Relaxed structures: Zr2Sn2PtSe10

In Zr2Sn2PtSe10, every Sn atom was replaced by V or Hf. Each began in the structure of Zr2Sn2PtSe10, and the atoms and the lattice relaxed within its symmetry.

Zr2Sn2PtSe10 (P3m1), relaxed in rev-vdW-DF2 (VASP):
{"group": "P3m1", "cell": {"a": 3.802, "c": 29.592}, "sites": [["Pt", "1a", 0, 0, 0.1991], ["Se", "1b", "1/3", "2/3", 0.0665], ["Se", "1b", "1/3", "2/3", 0.2424], ["Se", "1b", "1/3", "2/3", 0.4423], ["Se", "1b", "1/3", "2/3", 0.6512], ["Se", "1b", "1/3", "2/3", 0.8574], ["Se", "1c", "2/3", "1/3", 0.1559], ["Se", "1c", "2/3", "1/3", 0.3353], ["Se", "1c", "2/3", "1/3", 0.5417], ["Se", "1c", "2/3", "1/3", 0.7506], ["Se", "1c", "2/3", "1/3", 0.9567], ["Sn", "1a", 0, 0, 0.0113], ["Sn", "1a", 0, 0, 0.5965], ["Zr", "1a", 0, 0, 0.3891], ["Zr", "1a", 0, 0, 0.8039]]}

Zr2V2PtSe10 (P3m1), spin-polarized, unstable to distortion according to a learned potential, relaxed in rev-vdW-DF2 (VASP):
{"group": "P3m1", "cell": {"a": 3.643, "c": 29.087}, "sites": [["Pt", "1a", 0, 0, 0.1942], ["Se", "1b", "1/3", "2/3", 0.0568], ["Se", "1b", "1/3", "2/3", 0.2414], ["Se", "1b", "1/3", "2/3", 0.452], ["Se", "1b", "1/3", "2/3", 0.6489], ["Se", "1b", "1/3", "2/3", 0.8607], ["Se", "1c", "2/3", "1/3", 0.1473], ["Se", "1c", "2/3", "1/3", 0.3382], ["Se", "1c", "2/3", "1/3", 0.55], ["Se", "1c", "2/3", "1/3", 0.7469], ["Se", "1c", "2/3", "1/3", 0.9582], ["V", "1a", 0, 0, 0.0072], ["V", "1a", 0, 0, 0.5994], ["Zr", "1a", 0, 0, 0.3952], ["Zr", "1a", 0, 0, 0.8037]]}

Zr2Hf2PtSe10 (P3m1), relaxed in rev-vdW-DF2 (VASP):
{"group": "P3m1", "cell": {"a": 3.748, "c": 29.902}, "sites": [["Hf", "1a", 0, 0, 0.0081], ["Hf", "1a", 0, 0, 0.5971], ["Pt", "1a", 0, 0, 0.2006], ["Se", "1b", "1/3", "2/3", 0.061], ["Se", "1b", "1/3", "2/3", 0.2444], ["Se", "1b", "1/3", "2/3", 0.4452], ["Se", "1b", "1/3", "2/3", 0.6498], ["Se", "1b", "1/3", "2/3", 0.8561], ["Se", "1c", "2/3", "1/3", 0.1568], ["Se", "1c", "2/3", "1/3", 0.3378], ["Se", "1c", "2/3", "1/3", 0.5444], ["Se", "1c", "2/3", "1/3", 0.7489], ["Se", "1c", "2/3", "1/3", 0.9555], ["Zr", "1a", 0, 0, 0.3917], ["Zr", "1a", 0, 0, 0.8025]]}

Zr2V2PtSe10 (P3m1), held on the lattice of Zr2Sn2PtSe10, spin-polarized, relaxed in r2SCAN+rVV10 (VASP):
{"group": "P3m1", "cell": {"a": 3.791, "c": 30.24}, "sites": [["Pt", "1a", 0, 0, 0.19], ["Se", "1b", "1/3", "2/3", 0.0571], ["Se", "1b", "1/3", "2/3", 0.2325], ["Se", "1b", "1/3", "2/3", 0.4458], ["Se", "1b", "1/3", "2/3", 0.6446], ["Se", "1b", "1/3", "2/3", 0.8579], ["Se", "1c", "2/3", "1/3", 0.148], ["Se", "1c", "2/3", "1/3", 0.3414], ["Se", "1c", "2/3", "1/3", 0.5536], ["Se", "1c", "2/3", "1/3", 0.7536], ["Se", "1c", "2/3", "1/3", 0.9663], ["V", "1a", 0, 0, 0.0107], ["V", "1a", 0, 0, 0.5991], ["Zr", "1a", 0, 0, 0.3938], ["Zr", "1a", 0, 0, 0.8057]]}

Zr2V2PtSe10 (P3m1), held on the lattice of Zr2Sn2PtSe10, spin-polarized, relaxed in rev-vdW-DF2 (VASP):
{"group": "P3m1", "cell": {"a": 3.804, "c": 29.579}, "sites": [["Pt", "1a", 0, 0, 0.1905], ["Se", "1b", "1/3", "2/3", 0.0572], ["Se", "1b", "1/3", "2/3", 0.2342], ["Se", "1b", "1/3", "2/3", 0.4472], ["Se", "1b", "1/3", "2/3", 0.6462], ["Se", "1b", "1/3", "2/3", 0.8591], ["Se", "1c", "2/3", "1/3", 0.1471], ["Se", "1c", "2/3", "1/3", 0.3398], ["Se", "1c", "2/3", "1/3", 0.5532], ["Se", "1c", "2/3", "1/3", 0.7519], ["Se", "1c", "2/3", "1/3", 0.9647], ["V", "1a", 0, 0, 0.01], ["V", "1a", 0, 0, 0.5997], ["Zr", "1a", 0, 0, 0.3937], ["Zr", "1a", 0, 0, 0.8054]]}
